SrCaIn4O8 (F-43m)

This crystal was built from CaSc2O4 (Fd-3m) by replacing 50% of the Ca by Sr in an ordered pattern, then replacing Sc by In.

How was it computed?
We optimised the atoms and lattice with plane-wave r2SCAN in our DFT code, keeping the symmetry. We then ran the hybrid HSE06 (VASP) on the result. For comparison we relaxed it with PBEsol (our DFT code) and the machine-learned potential MACE-MPA-0.

Computing times, on virtual CPUs of a shared AMD EPYC server
Method | k-points | One run
r2SCAN (our DFT code) | 5×5×5 | 34 s on 1 CPU
PBEsol (our DFT code) | 5×5×5 | 26 s on 1 CPU
r2SCAN+D3(BJ)-ATM (our DFT code) | 5×5×5 | 22 s on 1 CPU
MGGAC (VASP) | 5×5×5 | not given
r2SCAN0 (our DFT code) | 3×3×3 | 43 s on 2 CPUs
HSE06 (VASP) | 3×3×3 | not given
HSE06+BSE (VASP) | 5×5×5 | not given
MACE-MPA-0 | n/a | under 1 s on 1 CPU
One run is the wall time to compute the 14-atom cell from scratch, at fixed geometry with those k-points, plus any analysis of its bands, orbitals and charges, which differs between methods. The time of a method with +BSE in its name includes its semilocal bands and screening, but not the run whose gap it borrows.

Where are the atoms?
Cubic, F-43m (No. 216), with a = 9.378 Å
O 16e (0.107, 0.107, 0.107), 16e (0.139, 0.139, 0.639)
Sr 4c (1/4, 1/4, 1/4)
Ca 4b (0, 0, 1/2)
In 16e (0.125, 0.125, 0.875)

Sr has 4 O at 2.32 Å; Ca has 4 O at 2.26 Å; In has 6 O at 2.19 to 2.22 Å.

What does the calculation predict?
Property | r2SCAN | HSE06 | PBEsol | MACE-MPA-0
Band gap (eV) | 2.51 | 3.43 | 1.96 | n/a
Formation energy (eV/atom) | −2.211 | n/a | −2.025 | −2.130
Volume per atom (Å³) | 14.73 | n/a | 14.66 | 15.37
Mean static permittivity | 9.5 | n/a | 10.0 | n/a
Bulk modulus (GPa) | n/a | n/a | 127 | 112
Harmonic-mean electron mass (m_e) | 0.309 | n/a | 0.295 | n/a
Mean electronic permittivity | 3.75 | n/a | 4.12 | n/a

In r2SCAN the gap is direct; the valence edge is mainly O p. r2SCAN0 typically makes a semiconductor's gap 0.7 eV too wide. The hybrid r2SCAN0 in our DFT code disagrees on the band gap, giving 4.45 eV. Excitons were added by the Bethe-Salpeter equation (HSE06+BSE, in VASP), on r2SCAN bands moved rigidly to the gap of HSE06. The equation's k-mesh and limited bands can put its refractive index 5% off, or 10% near the absorption edge. HSE06's gap is often 1 to 3 eV too narrow in a wide-gap crystal, and about 1 eV in a thin film, which puts the excitons too low by as much, and an index up to 15% too high. In HSE06+BSE, the mean refractive index at 589 nm is 2.03.

What is known of its stability?
At 0 K, r2SCAN finds no imaginary vibration at the zone centre.